Relaxed structures: Al5GaAs2Sb4

One point defect at a time was put into Al5GaAs2Sb4: As-on-Al antisite (site 2 of 5); Al vacancy (site 5 of 5); Sb vacancy (next to 3 Al and 1 Ga). The perfect cell has 36 atoms. Its lattice was held, and the atoms relaxed.

A neutral As-on-Al antisite (site 2 of 5) in Al5GaAs2Sb4 (C2), 36-atom cell, relaxed in LDA (VASP):
36
Lattice="8.4333 0.0003 0 -2.1081 6.3213 8.9421 2.1081 -6.3213 8.9421" pbc="T T T"
Al 0 0 -0.001
Al 2.083 -2.084 3.147
Al 6.35 2.084 3.147
Al 6.343 -2.097 3.163
Al 2.09 2.098 3.163
As 2.117 0.004 4.498
As 6.316 -0.003 4.498
Al 0 0 5.824
Ga 4.217 0 5.857
Sb 4.214 -2.119 7.373
Sb 8.435 -2.118 7.38
Sb -0.001 2.118 7.38
Sb 4.219 2.119 7.373
Al 2.109 -2.107 8.95
Al 6.323 -2.117 8.936
Al 2.11 2.117 8.936
Al 6.324 2.107 8.95
Sb 2.117 -4.225 10.506
Sb 2.105 0.011 10.509
Sb 6.328 -0.01 10.509
Sb 6.316 4.226 10.506
Sb 6.323 -4.16 10.584
Sb 2.111 4.16 10.584
Al 0 0 12.084
Al 4.217 0 12.075
As 4.197 -2.107 13.41
As 8.459 -2.124 13.395
As -0.026 2.124 13.395
As 4.236 2.108 13.41
Al 6.33 -2.139 14.69
Al 2.103 2.14 14.69
Ga 2.108 -2.119 14.759
Ga 6.325 2.12 14.759
Sb 2.034 0.016 16.224
Sb 6.4 -0.016 16.224
As 4.217 0 17.858

A neutral Al vacancy (site 5 of 5) in Al5GaAs2Sb4 (C2), 36-atom cell, relaxed in LDA (VASP):
35
Lattice="8.4333 0.0003 0 -2.1081 6.3213 8.9421 2.1081 -6.3213 8.9421" pbc="T T T"
Al 2.108 -2.107 3.08
Al 2.102 2.09 3.113
Al 6.342 2.165 3.17
As 6.331 0.006 4.326
As 2.123 0.002 4.465
Ga 4.289 0.006 5.729
Al 8.382 0.036 5.739
Sb 4.228 -2.102 7.289
Sb 8.421 -2.111 7.289
Sb -0.024 2.124 7.448
Sb 4.232 2.096 7.373
Al 2.108 -2.107 8.865
Al 6.325 -2.107 8.888
Al 2.139 2.184 8.997
Al 6.281 2.182 9.039
Al 2.152 6.247 9.039
Al 6.294 6.245 8.997
Sb 2.098 -4.204 10.468
Sb 6.344 -4.191 10.501
Sb 2.118 -0.01 10.468
Sb 6.306 -0.023 10.501
Sb 2.439 4.199 10.747
Sb 5.995 4.23 10.747
Al 4.2 -0.058 12.112
Al 0.006 0.017 12.055
As 4.211 2.101 13.269
As 4.189 -2.163 13.435
As 8.46 -2.051 13.435
As -0.014 2.106 13.407
Al 6.325 -2.107 14.741
Al 2.16 2.071 14.681
Ga 6.252 2.102 14.671
Ga 2.108 -2.107 14.821
Sb 6.309 0.011 16.315
Sb 2.132 -0.017 16.39

A neutral Sb vacancy (next to 3 Al and 1 Ga) in Al5GaAs2Sb4 (C2), 36-atom cell, spin-polarized, relaxed in LDA (VASP):
35
Lattice="8.4333 0.0003 0 -2.1081 6.3213 8.9421 2.1081 -6.3213 8.9421" pbc="T T T"
Al 2.158 -2.091 3.027
Al 2.102 2.082 3.222
Al 6.326 2.064 3.216
As 2.1 -0.095 4.507
As 6.322 -0.117 4.478
Al 8.412 -0.638 5.837
Ga 4.223 -0.002 5.81
Ga 8.423 -3.477 5.856
Ga -0.014 4.049 5.89
Sb -0.024 1.742 7.278
Sb 4.233 2.157 7.334
Sb 4.241 -2.117 7.39
Al 2.078 2.057 8.841
Al 6.352 2.072 8.912
Al 6.383 -2.13 8.993
Al 2.22 -2.089 9.105
Sb 2.104 4.221 10.326
Sb 6.314 4.223 10.444
Sb 6.33 -0.005 10.545
Sb 2.103 -4.261 10.556
Sb 6.326 -4.258 10.557
Sb 2.098 0.072 10.578
Al 4.151 4.175 11.972
Al 4.23 0.003 12.161
Al 8.412 0.032 12.164
As -0.032 2.21 13.412
As 4.232 2.178 13.431
As 4.201 -2.119 13.477
As 8.438 -2.116 13.459
Al 2.089 2.096 14.69
Al 6.326 -1.934 14.8
Sb 6.33 0.409 16.182
Sb 2.09 -0.052 16.273
Al 8.38 0.023 17.812
Al 4.253 0.062 17.777
